Computed properties of K4Ge4As2SbP (Cm)

K4Ge4As2SbP was modelled from K2Pb2AsSb (P3m1) by replacing 50% of the Sb by P in an ordered pattern, then replacing Pb by Ge.

How was it computed?
We optimised the atoms and lattice with plane-wave r2SCAN in VASP, keeping the symmetry. We then ran the hybrid HSE06 (VASP) on the result. For comparison we relaxed it with PBEsol (GPAW).

Computing times, on virtual CPUs of a shared Intel Xeon server
Method | k-points | One run
r2SCAN (VASP) | 6×4×6 | not given
r2SCAN (GPAW) | 6×4×6 | 39 min on 8 CPUs
PBEsol (GPAW) | 6×4×6 | 7 min on 8 CPUs
LAK (VASP) | 6×4×6 | not given
HSE06 (VASP) | 4×2×4 | not given
One run is the wall time to compute the 12-atom cell from scratch, at fixed geometry with those k-points, plus any analysis of its bands, orbitals and charges, which differs between methods.

Spin-orbit coupling is left out of the properties listed below, though the crystal holds Sb. The formation energy's elemental references include orthorhombic P.

Where are the atoms?
The crystal is monoclinic (Cm). Its primitive cell in fractional coordinates:
a, b, c = 3.93, 6.806, 13.144 Å; α, β, γ = 105.06°, 98.6°, 90°
K 0.0117 0.0127 0.0233
K 0.5076 0.5086 0.0151
K 0.7654 0.0894 0.5307
K 0.2598 0.6053 0.5196
As 0.9122 0.2459 0.8244
As 0.4134 0.7481 0.8269
P 0.6605 0.6571 0.321
Sb 0.1626 0.1609 0.3252
Ge 0.3656 0.0305 0.7313
Ge 0.8652 0.5351 0.7304
Ge 0.1139 0.7542 0.2278
Ge 0.6118 0.3018 0.2236

What does the calculation predict?
Band gap (eV): r2SCAN gives 0.59, HSE06 gives 0.85, PBEsol gives 0.38
Formation energy (eV/atom): r2SCAN gives −0.361, PBEsol gives −0.283
Volume per atom (Å³): r2SCAN gives 27.95, PBEsol gives 27.38
Harmonic-mean electron mass (m_e): r2SCAN gives 0.129, PBEsol gives 0.126

In r2SCAN the gap is indirect; the conduction edge is mainly Ge p, Ge s and As s.

What is known of its stability?
At 0 K, the machine-learned potential PET-OMat-S finds no imaginary vibration in a supercell of 48 atoms.